Crystal record: TiTaVRh (F-43m)

This crystal was derived from TiTaMoRh (F-43m) by replacing Mo by V.

r2SCAN: meta-GGA DFT (our DFT code), gave the structure
PBEsol: plane-wave DFT (our DFT code), relaxed for itself

Computing times, on virtual CPUs of a shared AMD EPYC server
Method | k-points | One run
r2SCAN (our DFT code) | 11×11×11 | 35 s on 1 CPU
PBEsol (our DFT code) | 11×11×11 | 22 s on 1 CPU
MVS (VASP) | 11×11×11 | not given
rSCAN (GPAW) | 11×11×11 | not given
HSE06 (our DFT code) | 9×9×9 | 43 s on 4 CPUs
HSEsol (our DFT code) | 9×9×9 | 42 s on 4 CPUs
One run is the wall time to compute the 4-atom cell from scratch, at fixed geometry with those k-points, plus any analysis of its bands, orbitals and charges, which differs between methods.

The plasma energy is the unscreened one, from the bands' slopes on the Fermi surface, which was sampled on a fine grid of its own, and not on the k-mesh. It is not the plasmon's energy, which is shifted by transitions between bands. Among metals that have been measured, Drude fits to optical data mostly come within 10% of such values for simple and noble metals. They are up to about 40% lower for transition metals and their compounds, and lower still for strongly correlated ones. Spin-orbit coupling can matter with Ta: in tests on metals with 5d elements, it lowered the plasma energy by 5% typically and 17% at most. The resistivity is only the part that phonons cause in a perfect, ordered crystal, by the Boltzmann equation with harmonic phonons and no thermal expansion. In tests, half of 74 compounds measured 1.1 to 2 times r2SCAN's value, or 1.2 to 2.1 times PBEsol's, in part from their defects. A quarter measured more, carbides often several times as much, and a few about a third less than was computed. Spin-orbit coupling is left out, and can matter with Ta: in tests with Ta, W, Re, Ir and Pt, leaving it out put the resistivity 4 to 36% low.

Property | r2SCAN | PBEsol
Formation energy (eV/atom) | −0.351 | −0.339
Volume per atom (Å³) | 15.09 | 14.78
Resistivity from phonons at 300 K (mean over directions), in μΩ cm | 22.2 | 18.5
Drude plasma energy (mean over directions), in eV | 4.31 | 4.39

It has no band gap in r2SCAN. It has none in HSE06 or HSEsol either.

At 0 K, r2SCAN finds no imaginary vibration in a supercell of 256 atoms.

The crystal is cubic (F-43m). Its primitive cell in extended XYZ format, in Å:
4
Lattice="0 3.1135 3.1135 3.1135 0 3.1135 3.1135 3.1135 0" pbc="T T T"
Ti 0 0 0
V 4.67 4.67 4.67
Rh 1.557 1.557 1.557
Ta 3.113 3.113 3.113